Relaxed structures: SnS2

Superlattices of SnS2 and PtS2 were built with (0001) interfaces. Each has n planes of Sn and then n of Pt, and n was varied. Each stands free: its atoms and lattice relaxed, so the two kinds of layer share one in-plane lattice. The two pure crystals are given unstrained, in the same structure.

SnS2 (P63mc), relaxed in LDA (SIESTA):
{"group": "P6_3mc", "cell": {"a": 3.664, "c": 11.222}, "sites": [["S", "2a", 0, 0, 0.1323], ["S", "2b", "1/3", "2/3", 0.3679], ["Sn", "2b", "1/3", "2/3", 0.9998]]}

SnPtS4 (P3m1), 1 + 1 superlattice, relaxed in r2SCAN+D3(BJ) (VASP):
{"group": "P3m1", "cell": {"a": 3.594, "c": 11.279}, "sites": [["Pt", "1b", "1/3", "2/3", 0.9985], ["S", "1a", 0, 0, 0.1054], ["S", "1a", 0, 0, 0.6328], ["S", "1b", "1/3", "2/3", 0.3699], ["S", "1c", "2/3", "1/3", 0.8922], ["Sn", "1c", "2/3", "1/3", 0.5012]]}

SnPtS4 (P3m1), 1 + 1 superlattice, relaxed in rev-vdW-DF2 (VASP):
{"group": "P3m1", "cell": {"a": 3.621, "c": 11.145}, "sites": [["Pt", "1b", "1/3", "2/3", 0.9975], ["S", "1a", 0, 0, 0.106], ["S", "1a", 0, 0, 0.6373], ["S", "1b", "1/3", "2/3", 0.3673], ["S", "1c", "2/3", "1/3", 0.8899], ["Sn", "1c", "2/3", "1/3", 0.5021]]}

SnPtS4 (P3m1), 1 + 1 superlattice, relaxed in LDA (SIESTA):
{"group": "P3m1", "cell": {"a": 3.592, "c": 10.55}, "sites": [["Pt", "1b", "1/3", "2/3", 0.9966], ["S", "1a", 0, 0, 0.1103], ["S", "1a", 0, 0, 0.646], ["S", "1b", "1/3", "2/3", 0.3604], ["S", "1c", "2/3", "1/3", 0.8841], ["Sn", "1c", "2/3", "1/3", 0.5026]]}

SnPtS4 (P3m1), 2 + 2 superlattice, relaxed in r2SCAN+D3(BJ) (VASP):
{"group": "P3m1", "cell": {"a": 3.594, "c": 22.495}, "sites": [["Pt", "1b", "1/3", "2/3", 0.5086], ["Pt", "1c", "2/3", "1/3", 0.7398], ["S", "1a", 0, 0, 0.058], ["S", "1a", 0, 0, 0.3254], ["S", "1a", 0, 0, 0.5622], ["S", "1a", 0, 0, 0.7934], ["S", "1b", "1/3", "2/3", 0.1935], ["S", "1b", "1/3", "2/3", 0.6865], ["S", "1c", "2/3", "1/3", 0.4553], ["S", "1c", "2/3", "1/3", 0.9261], ["Sn", "1b", "1/3", "2/3", 0.9919], ["Sn", "1c", "2/3", "1/3", 0.2594]]}

SnPtS4 (P3m1), 2 + 2 superlattice, relaxed in rev-vdW-DF2 (VASP):
{"group": "P3m1", "cell": {"a": 3.62, "c": 22.236}, "sites": [["Pt", "1b", "1/3", "2/3", 0.5084], ["Pt", "1c", "2/3", "1/3", 0.739], ["S", "1a", 0, 0, 0.0599], ["S", "1a", 0, 0, 0.3279], ["S", "1a", 0, 0, 0.5628], ["S", "1a", 0, 0, 0.7933], ["S", "1b", "1/3", "2/3", 0.1925], ["S", "1b", "1/3", "2/3", 0.685], ["S", "1c", "2/3", "1/3", 0.4544], ["S", "1c", "2/3", "1/3", 0.9245], ["Sn", "1b", "1/3", "2/3", 0.9921], ["Sn", "1c", "2/3", "1/3", 0.2601]]}

PtS2 (P63mc), relaxed in r2SCAN+D3(BJ) (VASP):
{"group": "P6_3mc", "cell": {"a": 3.537, "c": 10.606}, "sites": [["Pt", "2b", "1/3", "2/3", 0.9998], ["S", "2a", 0, 0, 0.1163], ["S", "2b", "1/3", "2/3", 0.3838]]}

PtS2 (P63mc), relaxed in LDA (SIESTA):
{"group": "P6_3mc", "cell": {"a": 3.524, "c": 9.957}, "sites": [["Pt", "2b", "1/3", "2/3", 0.9998], ["S", "2a", 0, 0, 0.1238], ["S", "2b", "1/3", "2/3", 0.3763]]}
